Relaxed structures: SiSn

In SiSn, one Sn atom in 15 (site 3 of 5) was replaced by Sb or Bi. All runs used one cell of 30 atoms, in which the atoms and the lattice relaxed.

SiSn (C2), relaxed in r2SCAN:
{"group": "C2", "cell": {"a": 5.999, "b": 30.166, "c": 4.227, "beta": 134.78}, "sites": [["Si", "2a", 0, 0.2933, 0], ["Si", "2b", 0, 0.0516, 0.5], ["Si", "2b", 0, 0.2517, 0.5], ["Si", "2b", 0, 0.4515, 0.5], ["Si", "2b", 0, 0.6515, 0.5], ["Sn", "2a", 0, 0.1018, 0], ["Sn", "2a", 0, 0.5018, 0], ["Sn", "2a", 0, 0.7016, 0], ["Sn", "2a", 0, 0.9023, 0], ["Sn", "2b", 0, 0.8429, 0.5]]}

SiSn (C2), relaxed in PBEsol:
{"group": "C2", "cell": {"a": 5.981, "b": 30.033, "c": 4.212, "beta": 134.75}, "sites": [["Si", "2a", 0, 0.293, 0], ["Si", "2b", 0, 0.0516, 0.5], ["Si", "2b", 0, 0.2519, 0.5], ["Si", "2b", 0, 0.4514, 0.5], ["Si", "2b", 0, 0.6516, 0.5], ["Sn", "2a", 0, 0.1019, 0], ["Sn", "2a", 0, 0.5019, 0], ["Sn", "2a", 0, 0.7018, 0], ["Sn", "2a", 0, 0.9022, 0], ["Sn", "2b", 0, 0.8426, 0.5]]}

Sb substituting for Sn (site 3 of 5) in SiSn (C2), 1 in 15, relaxed in r2SCAN:
30
Lattice="-4.2747 4.2535 0 4.2741 8.5063 0 -2.1373 2.1267 -14.9787" pbc="T T T"
Si -4.262 6.367 -13.526
Si -0.013 6.393 -13.526
Si -0.001 10.633 -13.528
Sn -2.132 2.178 -12.057
Sn -2.143 10.582 -12.057
Sn -2.138 6.38 -12.038
Sb -2.138 12.76 -10.253
Sn -2.13 4.268 -10.233
Sn -2.145 8.492 -10.233
Si -4.255 4.258 -8.735
Si 0 4.253 -8.741
Si -0.02 8.502 -8.735
Si -4.286 6.389 -7.551
Si 0.011 6.371 -7.551
Si -0.001 10.633 -7.555
Sn -2.141 2.135 -6.051
Sn -2.138 6.38 -6.065
Sn -2.134 10.625 -6.051
Si -2.135 4.259 -4.558
Si -2.14 8.501 -4.558
Si 2.137 8.506 -4.56
Sn -4.271 4.257 -3.067
Sn 0 4.253 -3.063
Sn -0.004 8.503 -3.067
Si 0.005 2.128 -1.555
Si -0.005 6.379 -1.555
Si -0.001 10.633 -1.561
Sn -2.135 2.126 -0.067
Sn 2.135 6.38 -0.067
Sn -2.138 6.38 -0.05

Sb substituting for Sn (site 3 of 5) in SiSn (C2), 1 in 15, relaxed in PBEsol:
30
Lattice="-4.2622 4.2388 0 4.2619 8.4773 0 -2.1311 2.1194 -14.9153" pbc="T T T"
Si -4.25 6.344 -13.468
Si -0.013 6.372 -13.468
Si 0 10.597 -13.47
Sn -2.125 2.174 -12.004
Sn -2.131 6.358 -11.988
Sn -2.137 10.542 -12.004
Sn -2.125 4.255 -10.184
Sn -2.138 8.461 -10.184
Sb -2.131 12.716 -10.208
Si -4.245 4.244 -8.694
Si 0 4.239 -8.698
Si -0.017 8.473 -8.694
Si 0.013 6.35 -7.52
Si -4.276 6.366 -7.52
Si 0 10.597 -7.525
Sn -2.136 2.129 -6.027
Sn -2.131 6.358 -6.045
Sn -2.126 10.587 -6.027
Si -2.128 4.246 -4.54
Si -2.135 8.471 -4.54
Si 2.131 8.477 -4.543
Sn -4.259 4.243 -3.057
Sn 0 4.239 -3.052
Sn -0.004 8.473 -3.057
Si 0 10.597 -1.557
Si 0.005 2.12 -1.548
Si -0.005 6.357 -1.548
Sn -2.129 2.118 -0.068
Sn 2.129 6.359 -0.068
Sn -2.131 6.358 -0.048

Bi substituting for Sn (site 3 of 5) in SiSn (C2), 1 in 15, relaxed in r2SCAN:
30
Lattice="-4.2693 4.2522 0 4.2712 8.5062 0 -2.1347 2.1261 -15.0986" pbc="T T T"
Si -4.245 6.377 -13.652
Si -0.023 6.381 -13.652
Si 0.002 10.632 -13.673
Sn -2.13 2.217 -12.212
Sn -2.138 10.541 -12.212
Sn -2.134 6.379 -12.133
Sn -2.12 4.26 -10.326
Sn -2.148 8.498 -10.326
Bi -2.133 12.758 -10.349
Si -4.194 4.252 -8.755
Si 0.001 4.253 -8.814
Si -0.075 8.505 -8.755
Si -4.266 6.391 -7.597
Si -0.002 6.366 -7.597
Si 0.002 10.632 -7.582
Sn -2.128 2.127 -6.084
Sn -2.134 6.379 -6.084
Sn -2.14 10.63 -6.084
Si -2.135 4.251 -4.581
Si -2.133 8.506 -4.581
Si 2.136 8.506 -4.584
Sn 0.001 4.253 -3.081
Sn 0.003 8.507 -3.085
Sn 0.001 12.757 -3.085
Si 0.001 2.123 -1.574
Si 0 6.382 -1.574
Si 0.002 10.632 -1.576
Sn -2.135 2.133 -0.077
Sn -2.134 6.379 -0.069
Sn 2.137 6.373 -0.077

Bi substituting for Sn (site 3 of 5) in SiSn (C2), 1 in 15, relaxed in PBEsol:
30
Lattice="-4.2595 4.2376 0 4.261 8.4767 0 -2.1297 2.1188 -15.0312" pbc="T T T"
Si -4.235 6.354 -13.59
Si -0.023 6.36 -13.59
Si 0.001 10.595 -13.612
Sn -2.125 2.214 -12.156
Sn -2.133 10.499 -12.156
Sn -2.129 6.357 -12.079
Sn -2.115 4.248 -10.273
Sn -2.143 8.466 -10.273
Bi -2.128 12.714 -10.301
Si 0.001 4.238 -8.77
Si -4.188 4.238 -8.714
Si -0.07 8.475 -8.714
Si 0 6.344 -7.563
Si -4.258 6.37 -7.563
Si 0.001 10.595 -7.549
Sn -2.124 2.121 -6.059
Sn -2.129 6.357 -6.062
Sn -2.134 10.593 -6.059
Si -2.129 4.238 -4.562
Si -2.129 8.476 -4.562
Si 2.131 8.476 -4.565
Sn 0.001 4.238 -3.07
Sn 0.002 8.477 -3.074
Sn 0.001 12.714 -3.074
Si 0.002 2.116 -1.566
Si -0.001 6.36 -1.566
Si 0.001 10.595 -1.571
Sn -2.131 2.125 -0.078
Sn -2.129 6.357 -0.069
Sn 2.132 6.351 -0.078
